Computed properties of ZrTa2Nb2 (C2/m)

This crystal was built from TiTa2Nb2 (C2/m) by replacing Ti by Zr.

Method
The DFT code relaxed the cell in r2SCAN, with the DFT code's soft PAW datasets, plane waves to 500 eV, Gaussian smearing of 0.1 eV. A copy was also relaxed with the hybrid HSE06, PBEsol and the machine-learned potential PET-OMAD-S.

Computing times, on virtual CPUs of a shared AMD EPYC server
Method | k-points | One run
r2SCAN | 8×8×13 | 1.7 min on 1 CPU
PBEsol | 8×8×13 | 48 s on 1 CPU
r2SCAN+SOC | 8×8×13 | 1.7 min on 2 CPUs
HSE06 | 7×7×11 | 54 s on 6 CPUs
PET-OMAD-S | n/a | under 1 s on 1 CPU
One run is the wall time to compute the 5-atom cell from scratch, at fixed geometry with those k-points, plus any analysis of its bands, orbitals and charges, which differs between methods.

HSE06 tends to make a metal's bands too wide and its moments too large, so a GGA is often nearer to measurement. The density of states is a broadened average over interpolated bands, and can be 20% or more from the value at the Fermi level itself.

Properties
Property | r2SCAN | HSE06 | PBEsol | PET-OMAD-S
Formation energy (eV/atom) | 0.070 | 0.077 | 0.058 | 0.053
Volume per atom (Å³) | 18.92 | 18.87 | 18.35 | 18.30
Bulk modulus (GPa) | n/a | n/a | 164 | 139
Density of states at E_F (states/eV per atom) | 1.46 | 1.09 | 1.55 | n/a
Shear modulus (GPa) | n/a | n/a | 40 | 22
Debye temperature from elasticity (K) | n/a | n/a | 236 | 177
Highest phonon at Γ (cm⁻¹) | 153 | 158 | 153 | 159

It has no band gap in r2SCAN, and the states at the Fermi level are mainly Nb d and Ta d. It has none in HSE06 either.

Stability
At 0 K, r2SCAN finds no imaginary vibration at the zone centre. In r2SCAN it is unstable against its elements.

Structure
data_ZrTa2Nb2
_symmetry_space_group_name_H-M 'C2/m'
_symmetry_Int_Tables_number 12
_cell_length_a 13.951
_cell_length_b 4.687
_cell_length_c 2.919
_cell_angle_alpha 90
_cell_angle_beta 97.65
_cell_angle_gamma 90
loop_
_atom_site_label
_atom_site_fract_x
_atom_site_fract_y
_atom_site_fract_z
Zr1 0 0 0
Nb1 0.3958 0 0.5718
Ta1 0.2048 0 0.7782